Pt4AgZn5 (P4/mmm)

The starting structure is a calculated one from the Alexandria database (agm003638947).

r2SCAN: meta-GGA DFT (our DFT code), gave the structure
PBEsol: plane-wave DFT (our DFT code), relaxed for itself
PET-OMAD-S: machine-learned potential, relaxed for itself

Computing times, on virtual CPUs of a shared AMD EPYC server
Method | k-points | One run
r2SCAN (our DFT code) | 12×12×2 | 67 s on 1 CPU
r2SCAN (VASP) | 12×12×2 | not given
PBEsol (our DFT code) | 12×12×2 | 44 s on 1 CPU
MS-PBEl (VASP) | 12×12×2 | not given
r2SCAN+SOC (our DFT code) | 12×12×2 | 67 s on 2 CPUs
HSE06 (our DFT code) | 11×11×2 | 34 s on 8 CPUs
PET-OMAD-S | n/a | under 1 s on 1 CPU
One run is the wall time to compute the 10-atom cell from scratch, at fixed geometry with those k-points, plus any analysis of its bands, orbitals and charges, which differs between methods.

The density of states is a broadened average over interpolated bands, and can be 20% or more from the value at the Fermi level itself.

data_Pt4AgZn5
_symmetry_space_group_name_H-M 'P4/mmm'
_symmetry_Int_Tables_number 123
_cell_length_a 2.856
_cell_length_b 2.856
_cell_length_c 17.729
_cell_angle_alpha 90
_cell_angle_beta 90
_cell_angle_gamma 90
loop_
_atom_site_label
_atom_site_fract_x
_atom_site_fract_y
_atom_site_fract_z
Zn1 0.5 0.5 0.5
Zn2 0.5 0.5 0.1102
Zn3 0.5 0.5 0.3048
Ag1 0 0 0
Pt1 0 0 0.2056
Pt2 0 0 0.4021

Formation energy (eV/atom): r2SCAN gives −0.511, PBEsol gives −0.468, PET-OMAD-S gives −0.475
Volume per atom (Å³): r2SCAN gives 14.46, PBEsol gives 14.22, PET-OMAD-S gives 14.19
Bulk modulus (GPa): PBEsol gives 175, PET-OMAD-S gives 160
Density of states at E_F (states/eV per atom): r2SCAN gives 0.22, PBEsol gives 0.24
Shear modulus (GPa): PBEsol gives 68, PET-OMAD-S gives 58
Debye temperature from elasticity (K): PBEsol gives 301, PET-OMAD-S gives 279
Highest phonon at Γ (cm⁻¹): PBEsol gives 221, PET-OMAD-S gives 216

It has no band gap in r2SCAN. It has none in HSE06 either.

At 0 K, PBEsol finds no imaginary vibration at the zone centre.